Relaxed structures: La2Cu3Ga6

One point defect at a time was put into La2Cu3Ga6: Ga vacancy (3-fold site); Cu-on-Ga antisite (3-fold site). The perfect cell has 33 atoms. Its lattice was held, and the atoms relaxed.

La2Cu3Ga6 (P31m), relaxed in r2SCAN:
{"group": "P31m", "cell": {"a": 7.626, "c": 4.141}, "sites": [["Cu", "3c", 0, 0.6411, 0.4998], ["Ga", "3c", 0, 0.3105, 0.5001], ["Ga", "3c", 0, 0.806, 0.9998], ["La", "2b", "1/3", "2/3", 0.0005]]}

La2Cu3Ga6 (P31m), relaxed in PBEsol:
{"group": "P31m", "cell": {"a": 7.575, "c": 4.094}, "sites": [["Cu", "3c", 0, 0.6389, 0.4995], ["Ga", "3c", 0, 0.3112, 0.5004], ["Ga", "3c", 0, 0.8051, 0.9996], ["La", "2b", "1/3", "2/3", 0.0007]]}

A neutral Ga vacancy (3-fold site) in La2Cu3Ga6 (P31m), 33-atom cell, relaxed in r2SCAN:
32
Lattice="3.813 -6.6043 -4.1414 -7.6259 0 -4.1414 3.813 6.6043 -4.1414" pbc="T T T"
Cu -1.397 -2.386 -10.345
Cu 2.489 0 -10.342
Cu -1.397 2.386 -10.345
La -3.816 -2.196 -8.271
Ga -0.738 -1.289 -8.3
Ga -0.738 1.289 -8.3
La -3.816 2.196 -8.271
La -0.002 -4.435 -8.246
Ga 1.462 0 -8.202
La -0.002 4.435 -8.246
Ga -2.677 -4.48 -6.236
Cu 2.526 -4.136 -6.222
Cu -1.37 -2.358 -6.217
Ga 1.157 -2.04 -6.191
Cu -4.841 0 -6.218
Ga -2.348 0 -6.195
Cu 2.767 0 -6.203
Ga 5.262 0 -6.229
Ga 1.157 2.04 -6.191
Cu -1.37 2.358 -6.217
Cu 2.526 4.136 -6.222
Ga -2.677 4.48 -6.236
La -0.015 -4.414 -4.189
Ga -6.143 0 -4.215
La -0.015 4.414 -4.189
Ga 3.107 -5.307 -4.131
Ga -0.692 -1.286 -4.142
Ga 1.508 0 -4.126
Ga -0.692 1.286 -4.142
Ga 3.107 5.307 -4.131
Ga 1.216 -2.04 -2.074
Ga 1.216 2.04 -2.074

A neutral Ga vacancy (3-fold site) in La2Cu3Ga6 (P31m), 33-atom cell, relaxed in PBEsol:
32
Lattice="3.7877 -6.5604 -4.0936 -7.5754 0 -4.0936 3.7877 6.5604 -4.0936" pbc="T T T"
Cu -1.393 -2.379 -10.23
Cu 2.591 0 -10.224
Cu -1.393 2.379 -10.23
La -0.001 -4.399 -8.155
La -3.795 -2.186 -8.176
Ga -0.741 -1.285 -8.201
Ga -0.741 1.285 -8.201
La -3.795 2.186 -8.176
La -0.001 4.399 -8.155
Ga 1.461 0 -8.14
Ga -2.648 -4.476 -6.163
Ga -2.648 4.476 -6.163
Cu 2.496 -4.094 -6.148
Cu -1.371 -2.36 -6.14
Ga 1.149 -2.022 -6.121
Cu -4.801 0 -6.14
Ga -2.34 0 -6.132
Cu 2.753 0 -6.138
Ga 5.217 0 -6.15
Ga 1.149 2.022 -6.121
Cu -1.371 2.36 -6.14
Cu 2.496 4.094 -6.148
Ga 3.068 -5.275 -4.094
La -0.016 -4.382 -4.136
Ga -0.707 -1.277 -4.085
Ga -6.095 0 -4.137
Ga 1.5 0 -4.08
Ga -0.707 1.277 -4.085
La -0.016 4.382 -4.136
Ga 3.068 5.275 -4.094
Ga 1.208 -2.026 -2.05
Ga 1.208 2.026 -2.05

A neutral Cu-on-Ga antisite (3-fold site) in La2Cu3Ga6 (P31m), 33-atom cell, relaxed in r2SCAN:
33
Lattice="3.813 -6.6043 -4.1414 -7.6259 0 -4.1414 3.813 6.6043 -4.1414" pbc="T T T"
Cu -1.379 -2.362 -10.361
Cu -1.379 2.362 -10.361
Cu 2.747 0 -10.346
La -3.821 -2.199 -8.268
Ga -0.747 -1.286 -8.29
Ga 1.46 0 -8.284
Ga -0.747 1.286 -8.29
La -3.821 2.199 -8.268
Ga -2.648 -4.536 -6.219
Cu 2.466 -4.168 -6.215
Cu -1.374 -2.359 -6.206
Ga 1.159 -2.028 -6.194
Cu -4.889 0 -6.203
Ga -2.369 0 -6.213
Cu 2.74 0 -6.224
Ga 5.248 0 -6.208
Ga 1.159 2.028 -6.194
Cu -1.374 2.359 -6.206
Cu 2.466 4.168 -6.215
Ga -2.648 4.536 -6.219
Ga 3.074 -5.327 -4.167
La 0 -4.434 -4.188
La 0 4.434 -4.188
Ga 3.074 5.327 -4.167
La -3.811 -2.171 -4.11
Ga -0.742 -1.279 -4.114
Ga -6.149 0 -4.134
Ga 1.483 0 -4.138
Ga -0.742 1.279 -4.114
La -3.811 2.171 -4.11
Ga 1.196 -2.055 -2.078
Cu -2.266 0 -2.081
Ga 1.196 2.055 -2.078

A neutral Cu-on-Ga antisite (3-fold site) in La2Cu3Ga6 (P31m), 33-atom cell, relaxed in PBEsol:
33
Lattice="3.7877 -6.5604 -4.0936 -7.5754 0 -4.0936 3.7877 6.5604 -4.0936" pbc="T T T"
Cu -1.376 -2.357 -10.245
Cu 2.771 0 -10.227
Cu -1.376 2.357 -10.245
La 0 -4.4 -8.159
La -3.796 -2.184 -8.176
Ga -0.744 -1.284 -8.192
Ga 1.463 0 -8.196
Ga -0.744 1.284 -8.192
La -3.796 2.184 -8.176
La 0 4.4 -8.159
Cu 2.735 0 -6.151
Ga -2.625 -4.507 -6.145
Cu 2.439 -4.12 -6.141
Cu -1.375 -2.356 -6.129
Ga 1.151 -2.012 -6.127
Cu -4.843 0 -6.13
Ga -2.36 0 -6.146
Ga 5.209 0 -6.134
Ga 1.151 2.012 -6.127
Cu -1.375 2.356 -6.129
Cu 2.439 4.12 -6.141
Ga -2.625 4.507 -6.145
Ga 3.042 -5.289 -4.126
La 0.001 -4.401 -4.136
Ga -0.753 -1.271 -4.058
Ga -6.101 0 -4.078
Ga 1.476 0 -4.089
Ga -0.753 1.271 -4.058
La 0.001 4.401 -4.136
Ga 3.042 5.289 -4.126
Ga 1.193 -2.046 -2.054
Cu -2.237 0 -2.057
Ga 1.193 2.046 -2.054
